Relaxed structures: GaAl2As3

In GaAl2As3, every Al atom was replaced by B or In. Each began in the structure of GaAl2As3, and the atoms and the lattice relaxed within its symmetry.

GaAl2As3 (P3m1), relaxed in optB88-vdW (SIESTA):
{"group": "P3m1", "cell": {"a": 4.079, "c": 9.99}, "sites": [["Al", "1a", 0, 0, 0.0006], ["Al", "1c", "2/3", "1/3", 0.3336], ["As", "1a", 0, 0, 0.751], ["As", "1b", "1/3", "2/3", 0.4154], ["As", "1c", "2/3", "1/3", 0.0834], ["Ga", "1b", "1/3", "2/3", 0.666]]}

GaB2As3 (P3m1), relaxed in optB88-vdW (SIESTA):
{"group": "P3m1", "cell": {"a": 3.65, "c": 9.078}, "sites": [["As", "1a", 0, 0, 0.78], ["As", "1b", "1/3", "2/3", 0.3917], ["As", "1c", "2/3", "1/3", 0.0851], ["B", "1a", 0, 0, 0.0112], ["B", "1c", "2/3", "1/3", 0.3177], ["Ga", "1b", "1/3", "2/3", 0.6642]]}

GaIn2As3 (P3m1), relaxed in optB88-vdW (SIESTA):
{"group": "P3m1", "cell": {"a": 4.294, "c": 10.543}, "sites": [["As", "1a", 0, 0, 0.7386], ["As", "1b", "1/3", "2/3", 0.4286], ["As", "1c", "2/3", "1/3", 0.0844], ["Ga", "1b", "1/3", "2/3", 0.6663], ["In", "1a", 0, 0, 0.9938], ["In", "1c", "2/3", "1/3", 0.3384]]}
